Orthorhombic Al3B5C from first principles

Al3B5C was modelled from Mg3B5C (Amm2; itself made from MgB2 by substitution) by replacing Mg by Al.

Quantum ESPRESSO relaxed the cell in PBE, with PseudoDojo 0.4.1 norm-conserving PBE pseudopotentials, cutoffs of 80 Ry for the orbitals and 320 Ry for the density, and Gaussian smearing of 0.1 eV. A copy was also relaxed with the machine-learned potential SevenNet-0.

Computing times, on virtual CPUs of a shared server
Method | k-points | One run
PBE (Quantum ESPRESSO) | 10×9×10 | 1.9 min on 8 CPUs
rSCAN (VASP) | 10×9×10 | not given
SevenNet-0 | n/a | under 1 s on 1 CPU
One run is the wall time to compute the 9-atom cell from scratch, at fixed geometry with those k-points, plus any analysis of its bands, orbitals and charges, which differs between methods.

A machine-learned potential finds that this structure, once disturbed, distorts and gains at least 7 meV per atom. The density of states is a broadened average over interpolated bands, and can be 20% or more from the value at the Fermi level itself. The formation energy's elemental references include diamond-cubic C.

Formation energy (eV/atom): PBE gives 0.119, SevenNet-0 gives 0.011
Volume per atom (Å³): PBE gives 8.68, SevenNet-0 gives 9.14
Density of states at E_F (states/eV per atom): PBE gives 0.17

It has no band gap in PBE, and the states at the Fermi level are mainly B p and Al s.

At 0 K, SevenNet-0 finds it unstable, with imaginary vibration at the zone centre (down to 131i cm⁻¹). In PBE it is unstable against its elements.

The crystal is orthorhombic (Amm2). Its primitive cell in JSON:
{"lattice_angstrom": [[0.0, 0.0, -2.9262], [0.0, -3.5034, 0.0], [-7.6218, 0.0, 1.4631]], "species": ["B", "B", "B", "B", "B", "C", "Al", "Al", "Al"], "fractional": [[0.4488, 0.5, 0.8977], [0.8917, 0.5, 0.7835], [0.7781, 0.5, 0.5562], [0.2202, 0.5, 0.4405], [0.1077, 0.5, 0.2154], [0.5552, 0.5, 0.1104], [0.9945, 0.0, 0.9889], [0.3337, 0.0, 0.6673], [0.6701, 0.0, 0.3402]]}